Tetragonal CClN from first principles

CClN was built from CBrN (P4/nmm) by replacing Br by Cl.

Method
The geometry is from HSE06+D3 (VASP, 520 eV cutoff) under symmetry constraints. Values from r2SCAN+D3(BJ) (our DFT code) and the machine-learned potential PET-MAD-S 1.6+D3(BJ) follow a separate relaxation.

Computing times, on virtual CPUs of a shared AMD EPYC server
Method | k-points | One run
HSE06+D3 (VASP) | 4×4×3 | not given
r2SCAN+D3(BJ) (our DFT code) | 6×6×5 | 20 s on 1 CPU
r2SCAN+rVV10 (our DFT code) | 6×6×5 | 11 s on 1 CPU
OFR2 (VASP) | 6×6×5 | not given
DSH (VASP) | 3×3×3 | not given
PET-MAD-S 1.6+D3(BJ) | n/a | under 1 s on 1 CPU
One run is the wall time to compute the 6-atom cell from scratch, at fixed geometry with those k-points, plus any analysis of its bands, orbitals and charges, which differs between methods. One run of DSH (VASP) leaves out the run for its permittivity. Semilocal runs correct the energies, forces and stresses of HSE06+D3 (VASP) for a coarse k-mesh, and a single run's time leaves them out.

The formation energy's elemental references include diamond-cubic C. HSE06+D3 (VASP): In tests on layered crystals, this functional mostly had a layer's own lattice within 1%, but put the layers 2 to 3% too far apart. The HSE06+D3 k-mesh is coarse, which can put its gap about 0.05 eV off.

Structure
{"space_group": "P4/nmm (No. 129, origin choice 1)", "abc_angstrom": [4.861, 4.861, 5.694], "angles": [90, 90, 90], "sites": [["C", "2c", 0.5, 0, 0.4341], ["N", "2c", 0, 0.5, 0.3627], ["Cl", "2c", 0.5, 0, 0.1524]]}

Properties
Property | Method and value
Band gap (eV) | HSE06+D3 gives 7.58, r2SCAN+D3(BJ) gives 6.52
Formation energy (eV/atom) | r2SCAN+D3(BJ) gives 0.287, PET-MAD-S 1.6+D3(BJ) gives 0.270
Volume per atom (Å³) | HSE06+D3 gives 22.42, r2SCAN+D3(BJ) gives 20.37, PET-MAD-S 1.6+D3(BJ) gives 20.74
Harmonic-mean electron mass (m_e) | HSE06+D3 gives 0.766, r2SCAN+D3(BJ) gives 0.819

In HSE06+D3 the valence edge is mainly N p and Cl p; the conduction edge is mainly Cl p, N s and Cl s. Local-orbital LDA in the program CP2K disagrees on the harmonic-mean electron mass, giving 1.211 m_e. The hybrid DSH in the program VASP disagrees on the band gap, giving 10.27 eV.

Stability
At 0 K, rVV10 in our DFT code finds almost no stiffness against one strain. In r2SCAN+D3(BJ) it is unstable against its elements.